Relaxed structures: AgBr

In AgBr, every Ag atom was replaced by Li or Na. Each began in the structure of AgBr, and the atoms and the lattice relaxed within its symmetry.

AgBr (Fm-3m), relaxed in PBE+D3 (Quantum ESPRESSO):
{"group": "Fm-3m", "cell": {"a": 5.741}, "sites": [["Ag", "4a", 0, 0, 0], ["Br", "4b", 0, 0, 0.5]]}

AgBr (Fm-3m), relaxed in SCAN (GPAW):
{"group": "Fm-3m", "cell": {"a": 5.779}, "sites": [["Ag", "4a", 0, 0, 0], ["Br", "4b", 0, 0, 0.5]]}

AgBr (Fm-3m), relaxed in PW91 (SIESTA):
{"group": "Fm-3m", "cell": {"a": 5.846}, "sites": [["Ag", "4a", 0, 0, 0], ["Br", "4b", 0, 0, 0.5]]}

LiBr (Fm-3m), relaxed in PBE+D3 (Quantum ESPRESSO):
{"group": "Fm-3m", "cell": {"a": 5.435}, "sites": [["Br", "4b", 0, 0, 0.5], ["Li", "4a", 0, 0, 0]]}

LiBr (Fm-3m), relaxed in PW91 (SIESTA):
{"group": "Fm-3m", "cell": {"a": 5.533}, "sites": [["Br", "4b", 0, 0, 0.5], ["Li", "4a", 0, 0, 0]]}

NaBr (Fm-3m), relaxed in PBE+D3 (Quantum ESPRESSO):
{"group": "Fm-3m", "cell": {"a": 5.961}, "sites": [["Br", "4b", 0, 0, 0.5], ["Na", "4a", 0, 0, 0]]}

NaBr (Fm-3m), held on the lattice of AgBr, relaxed in PBE+D3 (Quantum ESPRESSO):
{"group": "Fm-3m", "cell": {"a": 5.741}, "sites": [["Br", "4b", 0, 0, 0.5], ["Na", "4a", 0, 0, 0]]}

NaBr (Fm-3m), held on the lattice of AgBr, relaxed in SCAN (GPAW):
{"group": "Fm-3m", "cell": {"a": 5.779}, "sites": [["Br", "4b", 0, 0, 0.5], ["Na", "4a", 0, 0, 0]]}

NaBr (Fm-3m), held on the lattice of AgBr, relaxed in PW91 (SIESTA):
{"group": "Fm-3m", "cell": {"a": 5.846}, "sites": [["Br", "4b", 0, 0, 0.5], ["Na", "4a", 0, 0, 0]]}
